BaCu2FeS4 (I-42m)

BaCu2FeS4 was built from BaCu2GaS4 (I-42m) by replacing Ga by Fe.

Method
r2SCAN: meta-GGA DFT (VASP), gave the structure
PBEsol: plane-wave DFT (GPAW), relaxed for itself
SevenNet-0: machine-learned potential, relaxed for itself
AM05: plane-wave DFT (VASP), at the r2SCAN geometry

Computing times, on virtual CPUs of a shared AMD EPYC server
Method | k-points | One run
r2SCAN (VASP) | 8×8×8 | not given
r2SCAN (GPAW) | 8×8×8 | 12 min on 8 CPUs
PBEsol (GPAW) | 8×8×8 | 4 min on 8 CPUs
AM05 (VASP) | 8×8×8 | not given
SevenNet-0 | n/a | under 1 s on 1 CPU
One run is the wall time to compute the 8-atom cell from scratch, at fixed geometry with those k-points, plus any analysis of its bands, orbitals and charges, which differs between methods.

r2SCAN tends to overstate a metal's moments. The formation energy's elemental references include the S8 molecule. The density of states is a broadened average over interpolated bands, and can be 20% or more from the value at the Fermi level itself. The spins were started parallel, and another order may lie lower.

Structure
The crystal is tetragonal, I-42m (No. 121), with a = 6.321 Å, c = 8.393 Å. Its sites are S 8i (0.195, 0.195, 0.329); Cu 4d (0, 1/2, 1/4); Fe 2b (0, 0, 1/2); Ba 2a (0, 0, 0).

Stability
At 0 K, SevenNet-0 finds no imaginary vibration in a supercell of 64 atoms.

Properties
Property | Method and value
Formation energy (eV/atom) | r2SCAN gives −0.871, PBEsol gives −0.692, SevenNet-0 gives −0.697
Spin moment per atom (μB) | r2SCAN gives 0.51, PBEsol gives 0.49, AM05 gives 0.50
Volume per atom (Å³) | r2SCAN gives 20.96, PBEsol gives 20.30, SevenNet-0 gives 21.23
Bulk modulus (GPa) | SevenNet-0 gives 53
Density of states at E_F (states/eV per atom) | r2SCAN gives 0.37, PBEsol gives 0.53, AM05 gives 0.49

It has no band gap in r2SCAN, and the states at the Fermi level are mainly Cu d and S p. The hybrid HSE06 in the program VASP has no result, as it failed a test of convergence.